Relaxed structures: RuIrGe2

In RuIrGe2, every Ru atom was replaced by Co, Pd or Pt. Each began in the structure of RuIrGe2, and the atoms and the lattice relaxed within its symmetry.

RuIrGe2 (Pmc21), relaxed in r2SCAN (our DFT code):
{"group": "Pmc2_1", "cell": {"a": 3.08, "b": 6.561, "c": 5.894}, "sites": [["Ge", "2a", 0, 0.2986, 0.687], ["Ge", "2b", 0.5, 0.1883, 0.2982], ["Ir", "2b", 0.5, 0.453, 0.992], ["Ru", "2a", 0, 0.0462, 0.9993]]}

RuIrGe2 (Pmc21), relaxed in PBEsol (our DFT code):
{"group": "Pmc2_1", "cell": {"a": 3.051, "b": 6.533, "c": 5.897}, "sites": [["Ge", "2a", 0, 0.2975, 0.6864], ["Ge", "2b", 0.5, 0.1894, 0.2992], ["Ir", "2b", 0.5, 0.4514, 0.9909], ["Ru", "2a", 0, 0.048, 0.0001]]}

RuIrGe2 (Pmc21), relaxed in LDA (GPAW):
{"group": "Pmc2_1", "cell": {"a": 3.034, "b": 6.483, "c": 5.85}, "sites": [["Ge", "2a", 0, 0.2974, 0.6869], ["Ge", "2b", 0.5, 0.189, 0.2986], ["Ir", "2b", 0.5, 0.4518, 0.9909], ["Ru", "2a", 0, 0.0477, 0.0001]]}

RuIrGe2 (Pmc21), relaxed in vdW-DF2 (VASP):
{"group": "Pmc2_1", "cell": {"a": 3.29, "b": 6.836, "c": 6.037}, "sites": [["Ge", "2a", 0, 0.3037, 0.6966], ["Ge", "2b", 0.5, 0.1832, 0.2868], ["Ir", "2b", 0.5, 0.4589, 0.9988], ["Ru", "2a", 0, 0.0374, 0.9944]]}

RuIrGe2 (Pmc21), relaxed in r2SCAN+rVV10 (our DFT code):
{"group": "Pmc2_1", "cell": {"a": 3.064, "b": 6.543, "c": 5.885}, "sites": [["Ge", "2a", 0, 0.2982, 0.6865], ["Ge", "2b", 0.5, 0.1888, 0.2989], ["Ir", "2b", 0.5, 0.4525, 0.9915], ["Ru", "2a", 0, 0.0469, 0.9997]]}

RuIrGe2 (Pmc21), relaxed in HSE06 (our DFT code):
{"group": "Pmc2_1", "cell": {"a": 3.038, "b": 6.566, "c": 5.885}, "sites": [["Ge", "2a", 0, 0.296, 0.6872], ["Ge", "2b", 0.5, 0.1885, 0.2977], ["Ir", "2b", 0.5, 0.4534, 0.9928], ["Ru", "2a", 0, 0.0453, 0.9989]]}

CoIrGe2 (Pmc21), relaxed in r2SCAN (our DFT code):
{"group": "Pmc2_1", "cell": {"a": 3.178, "b": 6.323, "c": 5.578}, "sites": [["Co", "2a", 0, 0.0424, 0.9964], ["Ge", "2a", 0, 0.2953, 0.6839], ["Ge", "2b", 0.5, 0.167, 0.301], ["Ir", "2b", 0.5, 0.4437, 0.9953]]}

CoIrGe2 (Pmc21), relaxed in PBEsol (our DFT code):
{"group": "Pmc2_1", "cell": {"a": 3.137, "b": 6.294, "c": 5.599}, "sites": [["Co", "2a", 0, 0.0464, 0.9987], ["Ge", "2a", 0, 0.2927, 0.6838], ["Ge", "2b", 0.5, 0.1662, 0.2997], ["Ir", "2b", 0.5, 0.4442, 0.9944]]}

CoIrGe2 (Pmc21), relaxed in r2SCAN+rVV10 (our DFT code):
{"group": "Pmc2_1", "cell": {"a": 3.155, "b": 6.309, "c": 5.572}, "sites": [["Co", "2a", 0, 0.0434, 0.9969], ["Ge", "2a", 0, 0.2943, 0.6834], ["Ge", "2b", 0.5, 0.1671, 0.3012], ["Ir", "2b", 0.5, 0.4435, 0.9952]]}

CoIrGe2 (Pmc21), relaxed in HSE06 (our DFT code):
{"group": "Pmc2_1", "cell": {"a": 3.11, "b": 6.341, "c": 5.583}, "sites": [["Co", "2a", 0, 0.0419, 0.9939], ["Ge", "2a", 0, 0.2918, 0.6832], ["Ge", "2b", 0.5, 0.1678, 0.3023], ["Ir", "2b", 0.5, 0.4418, 0.9972]]}

PdIrGe2 (Pmc21), relaxed in r2SCAN+rVV10 (our DFT code):
{"group": "Pmc2_1", "cell": {"a": 3.621, "b": 6.231, "c": 5.557}, "sites": [["Ge", "2a", 0, 0.34, 0.684], ["Ge", "2b", 0.5, 0.1749, 0.3068], ["Ir", "2b", 0.5, 0.4521, 0.9916], ["Pd", "2a", 0, 0.0559, 0.9943]]}

PdIrGe2 (Pmc21), relaxed in HSE06 (our DFT code):
{"group": "Pmc2_1", "cell": {"a": 3.611, "b": 6.236, "c": 5.574}, "sites": [["Ge", "2a", 0, 0.3405, 0.6839], ["Ge", "2b", 0.5, 0.1753, 0.3068], ["Ir", "2b", 0.5, 0.4534, 0.9921], ["Pd", "2a", 0, 0.0589, 0.9937]]}

PtIrGe2 (Pmc21), relaxed in r2SCAN (our DFT code):
{"group": "Pmc2_1", "cell": {"a": 3.679, "b": 6.227, "c": 5.568}, "sites": [["Ge", "2a", 0, 0.3444, 0.6853], ["Ge", "2b", 0.5, 0.1737, 0.3087], ["Ir", "2b", 0.5, 0.4535, 0.9953], ["Pt", "2a", 0, 0.0536, 0.9873]]}

PtIrGe2 (Pmc21), relaxed in LDA (GPAW):
{"group": "Pmc2_1", "cell": {"a": 3.648, "b": 6.137, "c": 5.503}, "sites": [["Ge", "2a", 0, 0.3453, 0.6838], ["Ge", "2b", 0.5, 0.1719, 0.31], ["Ir", "2b", 0.5, 0.4506, 0.9923], ["Pt", "2a", 0, 0.0552, 0.9906]]}

PtIrGe2 (Pmc21), relaxed in vdW-DF2 (VASP):
{"group": "Pmc2_1", "cell": {"a": 3.875, "b": 6.61, "c": 5.766}, "sites": [["Ge", "2a", 0, 0.3513, 0.7015], ["Ge", "2b", 0.5, 0.1716, 0.2969], ["Ir", "2b", 0.5, 0.4652, 0.0054], ["Pt", "2a", 0, 0.0491, 0.9727]]}

PtIrGe2 (Pmc21), relaxed in r2SCAN+rVV10 (our DFT code):
{"group": "Pmc2_1", "cell": {"a": 3.664, "b": 6.196, "c": 5.555}, "sites": [["Ge", "2a", 0, 0.3441, 0.6841], ["Ge", "2b", 0.5, 0.1735, 0.3095], ["Ir", "2b", 0.5, 0.4523, 0.9942], ["Pt", "2a", 0, 0.0542, 0.9887]]}

PtIrGe2 (Pmc21), relaxed in HSE06 (our DFT code):
{"group": "Pmc2_1", "cell": {"a": 3.656, "b": 6.198, "c": 5.563}, "sites": [["Ge", "2a", 0, 0.3445, 0.6833], ["Ge", "2b", 0.5, 0.1738, 0.3106], ["Ir", "2b", 0.5, 0.4527, 0.9945], ["Pt", "2a", 0, 0.0569, 0.9882]]}

CoIrGe2 (Pmc21), held on the lattice of RuIrGe2, spin-polarized, relaxed in r2SCAN (our DFT code):
{"group": "Pmc2_1", "cell": {"a": 3.08, "b": 6.562, "c": 5.893}, "sites": [["Co", "2a", 0, 0.0348, 0.9942], ["Ge", "2a", 0, 0.2978, 0.688], ["Ge", "2b", 0.5, 0.1743, 0.2941], ["Ir", "2b", 0.5, 0.4378, 0.0002]]}

CoIrGe2 (Pmc21), held on the lattice of RuIrGe2, spin-polarized, relaxed in PBEsol (our DFT code):
{"group": "Pmc2_1", "cell": {"a": 3.051, "b": 6.533, "c": 5.897}, "sites": [["Co", "2a", 0, 0.0412, 0.9929], ["Ge", "2a", 0, 0.2944, 0.6882], ["Ge", "2b", 0.5, 0.1727, 0.295], ["Ir", "2b", 0.5, 0.4392, 0.0005]]}

CoIrGe2 (Pmc21), held on the lattice of RuIrGe2, spin-polarized, relaxed in r2SCAN+rVV10 (our DFT code):
{"group": "Pmc2_1", "cell": {"a": 3.064, "b": 6.542, "c": 5.884}, "sites": [["Co", "2a", 0, 0.036, 0.9945], ["Ge", "2a", 0, 0.2969, 0.6876], ["Ge", "2b", 0.5, 0.1746, 0.2948], ["Ir", "2b", 0.5, 0.438, 0.9997]]}

CoIrGe2 (Pmc21), held on the lattice of RuIrGe2, spin-polarized, relaxed in HSE06 (our DFT code):
{"group": "Pmc2_1", "cell": {"a": 3.038, "b": 6.567, "c": 5.885}, "sites": [["Co", "2a", 0, 0.0331, 0.0025], ["Ge", "2a", 0, 0.2989, 0.685], ["Ge", "2b", 0.5, 0.1776, 0.2944], ["Ir", "2b", 0.5, 0.4364, 0.9946]]}
